Monoclinic Au2Ag8Zn from first principles

The starting structure is a calculated one from the Alexandria database (agm005926493).

Method
r2SCAN: meta-GGA DFT (our DFT code), gave the structure
PBEsol: plane-wave DFT (our DFT code), relaxed for itself
PET-MAD-S 1.6: machine-learned potential, relaxed for itself

Computing times, on virtual CPUs of a shared Intel Xeon server
Method | k-points | One run
r2SCAN (our DFT code) | 8×6×8 | 2.3 min on 4 CPUs
r2SCAN (VASP) | 8×6×8 | not given
PBEsol (our DFT code) | 8×6×8 | 86 s on 2 CPUs
r2SCAN+SOC (our DFT code) | 8×6×8 | 2.3 min on 6 CPUs
HSE06 (our DFT code) | 8×6×8 | 2.5 min on 16 CPUs
PET-MAD-S 1.6 | n/a | under 1 s on 1 CPU
One run is the wall time to compute the 11-atom cell from scratch, at fixed geometry with those k-points, plus any analysis of its bands, orbitals and charges, which differs between methods.

The density of states is a broadened average over interpolated bands, and can be 20% or more from the value at the Fermi level itself.

Properties
Property | Method and value
Formation energy (eV/atom) | r2SCAN gives −0.039, PBEsol gives −0.040, PET-MAD-S 1.6 gives −0.033
Volume per atom (Å³) | r2SCAN gives 17.04, PBEsol gives 16.47, PET-MAD-S 1.6 gives 17.18
Bulk modulus (GPa) | PBEsol gives 127, PET-MAD-S 1.6 gives 91
Density of states within 0.4 eV of E_F (states/eV per atom) | r2SCAN gives 0.25, PBEsol gives 0.26
Highest phonon at Γ (cm⁻¹) | PBEsol gives 165, PET-MAD-S 1.6 gives 151

It has no band gap in r2SCAN. It has none in HSE06 either.

Stability
At 0 K, PBEsol finds no imaginary vibration at the zone centre.

Structure
data_Au2Ag8Zn
_symmetry_space_group_name_H-M 'C2/m'
_symmetry_Int_Tables_number 12
_cell_length_a 14.756
_cell_length_b 4.074
_cell_length_c 6.467
_cell_angle_alpha 90
_cell_angle_beta 105.33
_cell_angle_gamma 90
loop_
_atom_site_label
_atom_site_fract_x
_atom_site_fract_y
_atom_site_fract_z
Zn1 0 0 0
Ag1 0.0893 0 0.4484
Ag2 0.8199 0 0.0901
Ag3 0.634 0 0.1781
Ag4 0.455 0 0.2684
Au1 0.2739 0 0.363